Relaxed structures: TaMoP2Cl2

Hydrostatic pressure was applied to TaMoP2Cl2. The atoms and the lattice relaxed at each pressure.

TaMoP2Cl2 (P-6m2), at 1 GPa, relaxed in PBE+D3(BJ) (VASP):
{"group": "P-6m2", "cell": {"a": 3.076, "c": 12.471}, "sites": [["Cl", "2g", 0, 0, 0.1429], ["Mo", "1b", 0, 0, 0.5], ["P", "2h", "1/3", "2/3", 0.3642], ["Ta", "1c", "1/3", "2/3", 0]]}

TaMoP2Cl2 (P-6m2), at 2 GPa, relaxed in PBE+D3(BJ) (VASP):
{"group": "P-6m2", "cell": {"a": 3.068, "c": 12.365}, "sites": [["Cl", "2g", 0, 0, 0.144], ["Mo", "1b", 0, 0, 0.5], ["P", "2h", "1/3", "2/3", 0.3632], ["Ta", "1c", "1/3", "2/3", 0]]}

TaMoP2Cl2 (P-6m2), at 4 GPa, relaxed in PBE+D3(BJ) (VASP):
{"group": "P-6m2", "cell": {"a": 3.051, "c": 12.2}, "sites": [["Cl", "2g", 0, 0, 0.1458], ["Mo", "1b", 0, 0, 0.5], ["P", "2h", "1/3", "2/3", 0.3615], ["Ta", "1c", "1/3", "2/3", 0]]}
